Relaxed structures: SnGe2Si5

In SnGe2Si5, a fraction x of the Ge atoms was replaced by C. Every composition used one cell of 8 atoms with 2 of these sites, and the atoms and the lattice relaxed.

SnGe2Si5 (Amm2), relaxed in PBEsol (GPAW):
{"group": "Amm2", "cell": {"a": 3.966, "b": 7.984, "c": 11.283}, "sites": [["Ge", "2b", 0.5, 0, 0.3745], ["Ge", "2b", 0.5, 0, 0.8881], ["Si", "2a", 0, 0, 0.2465], ["Si", "4d", 0, 0.2374, 0.1193], ["Si", "4e", 0.5, 0.2498, 0.0028], ["Sn", "2a", 0, 0, 0.7466]]}

SnGe2Si5 (Amm2), relaxed in PBE (VASP):
{"group": "Amm2", "cell": {"a": 4.0, "b": 8.05, "c": 11.384}, "sites": [["Ge", "2b", 0.5, 0, 0.3745], ["Ge", "2b", 0.5, 0, 0.8886], ["Si", "2a", 0, 0, 0.2461], ["Si", "4d", 0, 0.2371, 0.1192], ["Si", "4e", 0.5, 0.2491, 0.003], ["Sn", "2a", 0, 0, 0.7465]]}

SnGeCSi5 (Amm2), relaxed in PBE (VASP):
{"group": "Amm2", "cell": {"a": 3.628, "b": 8.178, "c": 9.928}, "sites": [["C", "2b", 0.5, 0, 0.3539], ["Ge", "2b", 0.5, 0, 0.9664], ["Si", "2a", 0, 0, 0.246], ["Si", "4d", 0, 0.2496, 0.112], ["Si", "4e", 0.5, 0.1906, 0.4714], ["Sn", "2a", 0, 0, 0.767]]}

SnC2Si5 (Amm2), unstable to distortion according to a learned potential, relaxed in PBE (VASP):
{"group": "Amm2", "cell": {"a": 3.746, "b": 6.418, "c": 10.7}, "sites": [["C", "2b", 0.5, 0, 0.3848], ["C", "2b", 0.5, 0, 0.8761], ["Si", "2a", 0, 0, 0.308], ["Si", "4d", 0, 0.1944, 0.1055], ["Si", "4e", 0.5, 0.2426, 0.9774], ["Sn", "2a", 0, 0, 0.7653]]}
